Relaxed structures: Pd3Sn

In Pd3Sn, every Pd atom was replaced by Si, Ni, Ge or Ag. Each began in the structure of Pd3Sn, and the atoms and the lattice relaxed within its symmetry.

Pd3Sn (Fm-3m), unstable to distortion according to a learned potential, relaxed in WC (GPAW):
{"group": "Fm-3m", "cell": {"a": 6.333}, "sites": [["Pd", "4a", 0, 0, 0], ["Pd", "8c", 0.25, 0.25, 0.25], ["Sn", "4b", 0, 0, 0.5]]}

Pd3Sn (Fm-3m), unstable to distortion according to a learned potential, relaxed in r2SCAN-L (VASP):
{"group": "Fm-3m", "cell": {"a": 6.405}, "sites": [["Pd", "4a", 0, 0, 0], ["Pd", "8c", 0.25, 0.25, 0.25], ["Sn", "4b", 0, 0, 0.5]]}

Pd3Sn (Fm-3m), unstable to distortion according to a learned potential, relaxed in LAK (VASP):
{"group": "Fm-3m", "cell": {"a": 6.516}, "sites": [["Pd", "4a", 0, 0, 0], ["Pd", "8c", 0.25, 0.25, 0.25], ["Sn", "4b", 0, 0, 0.5]]}

Si3Sn (Fm-3m), unstable to distortion according to a learned potential, relaxed in r2SCAN (VASP):
{"group": "Fm-3m", "cell": {"a": 6.594}, "sites": [["Si", "4a", 0, 0, 0], ["Si", "8c", 0.25, 0.25, 0.25], ["Sn", "4b", 0, 0, 0.5]]}

Si3Sn (Fm-3m), unstable to distortion according to a learned potential, relaxed in WC (GPAW):
{"group": "Fm-3m", "cell": {"a": 6.572}, "sites": [["Si", "4a", 0, 0, 0], ["Si", "8c", 0.25, 0.25, 0.25], ["Sn", "4b", 0, 0, 0.5]]}

Si3Sn (Fm-3m), unstable to distortion according to a learned potential, relaxed in r2SCAN-L (VASP):
{"group": "Fm-3m", "cell": {"a": 6.647}, "sites": [["Si", "4a", 0, 0, 0], ["Si", "8c", 0.25, 0.25, 0.25], ["Sn", "4b", 0, 0, 0.5]]}

Si3Sn (Fm-3m), unstable to distortion according to a learned potential, relaxed in LAK (VASP):
{"group": "Fm-3m", "cell": {"a": 6.555}, "sites": [["Si", "4a", 0, 0, 0], ["Si", "8c", 0.25, 0.25, 0.25], ["Sn", "4b", 0, 0, 0.5]]}

Ni3Sn (Fm-3m), unstable to distortion according to a learned potential, relaxed in WC (GPAW):
{"group": "Fm-3m", "cell": {"a": 5.855}, "sites": [["Ni", "4a", 0, 0, 0], ["Ni", "8c", 0.25, 0.25, 0.25], ["Sn", "4b", 0, 0, 0.5]]}

Ni3Sn (Fm-3m), unstable to distortion according to a learned potential, relaxed in r2SCAN-L (VASP):
{"group": "Fm-3m", "cell": {"a": 5.902}, "sites": [["Ni", "4a", 0, 0, 0], ["Ni", "8c", 0.25, 0.25, 0.25], ["Sn", "4b", 0, 0, 0.5]]}

Ni3Sn (Fm-3m), unstable to distortion according to a learned potential, relaxed in LAK (VASP):
{"group": "Fm-3m", "cell": {"a": 5.959}, "sites": [["Ni", "4a", 0, 0, 0], ["Ni", "8c", 0.25, 0.25, 0.25], ["Sn", "4b", 0, 0, 0.5]]}

Ge3Sn (Fm-3m), unstable to distortion according to a learned potential, relaxed in r2SCAN (VASP):
{"group": "Fm-3m", "cell": {"a": 6.916}, "sites": [["Ge", "4a", 0, 0, 0], ["Ge", "8c", 0.25, 0.25, 0.25], ["Sn", "4b", 0, 0, 0.5]]}

Ge3Sn (Fm-3m), unstable to distortion according to a learned potential, relaxed in WC (GPAW):
{"group": "Fm-3m", "cell": {"a": 6.877}, "sites": [["Ge", "4a", 0, 0, 0], ["Ge", "8c", 0.25, 0.25, 0.25], ["Sn", "4b", 0, 0, 0.5]]}

Ge3Sn (Fm-3m), unstable to distortion according to a learned potential, relaxed in r2SCAN-L (VASP):
{"group": "Fm-3m", "cell": {"a": 6.974}, "sites": [["Ge", "4a", 0, 0, 0], ["Ge", "8c", 0.25, 0.25, 0.25], ["Sn", "4b", 0, 0, 0.5]]}

Ge3Sn (Fm-3m), unstable to distortion according to a learned potential, relaxed in LAK (VASP):
{"group": "Fm-3m", "cell": {"a": 7.045}, "sites": [["Ge", "4a", 0, 0, 0], ["Ge", "8c", 0.25, 0.25, 0.25], ["Sn", "4b", 0, 0, 0.5]]}

Ag3Sn (Fm-3m), unstable to distortion according to a learned potential, relaxed in r2SCAN (VASP):
{"group": "Fm-3m", "cell": {"a": 6.726}, "sites": [["Ag", "4a", 0, 0, 0], ["Ag", "8c", 0.25, 0.25, 0.25], ["Sn", "4b", 0, 0, 0.5]]}

Ag3Sn (Fm-3m), unstable to distortion according to a learned potential, relaxed in WC (GPAW):
{"group": "Fm-3m", "cell": {"a": 6.659}, "sites": [["Ag", "4a", 0, 0, 0], ["Ag", "8c", 0.25, 0.25, 0.25], ["Sn", "4b", 0, 0, 0.5]]}

Ag3Sn (Fm-3m), unstable to distortion according to a learned potential, relaxed in r2SCAN-L (VASP):
{"group": "Fm-3m", "cell": {"a": 6.78}, "sites": [["Ag", "4a", 0, 0, 0], ["Ag", "8c", 0.25, 0.25, 0.25], ["Sn", "4b", 0, 0, 0.5]]}

Ag3Sn (Fm-3m), unstable to distortion according to a learned potential, relaxed in LAK (VASP):
{"group": "Fm-3m", "cell": {"a": 6.952}, "sites": [["Ag", "4a", 0, 0, 0], ["Ag", "8c", 0.25, 0.25, 0.25], ["Sn", "4b", 0, 0, 0.5]]}

Ag3Sn (Fm-3m), held on the lattice of Pd3Sn, relaxed in r2SCAN (VASP):
{"group": "Fm-3m", "cell": {"a": 6.368}, "sites": [["Ag", "4a", 0, 0, 0], ["Ag", "8c", 0.25, 0.25, 0.25], ["Sn", "4b", 0, 0, 0.5]]}

Ag3Sn (Fm-3m), held on the lattice of Pd3Sn, relaxed in PBEsol (VASP):
{"group": "Fm-3m", "cell": {"a": 6.317}, "sites": [["Ag", "4a", 0, 0, 0], ["Ag", "8c", 0.25, 0.25, 0.25], ["Sn", "4b", 0, 0, 0.5]]}

Ag3Sn (Fm-3m), held on the lattice of Pd3Sn, relaxed in WC (GPAW):
{"group": "Fm-3m", "cell": {"a": 6.333}, "sites": [["Ag", "4a", 0, 0, 0], ["Ag", "8c", 0.25, 0.25, 0.25], ["Sn", "4b", 0, 0, 0.5]]}

Ag3Sn (Fm-3m), held on the lattice of Pd3Sn, relaxed in r2SCAN-L (VASP):
{"group": "Fm-3m", "cell": {"a": 6.405}, "sites": [["Ag", "4a", 0, 0, 0], ["Ag", "8c", 0.25, 0.25, 0.25], ["Sn", "4b", 0, 0, 0.5]]}

Ag3Sn (Fm-3m), held on the lattice of Pd3Sn, relaxed in LAK (VASP):
{"group": "Fm-3m", "cell": {"a": 6.516}, "sites": [["Ag", "4a", 0, 0, 0], ["Ag", "8c", 0.25, 0.25, 0.25], ["Sn", "4b", 0, 0, 0.5]]}
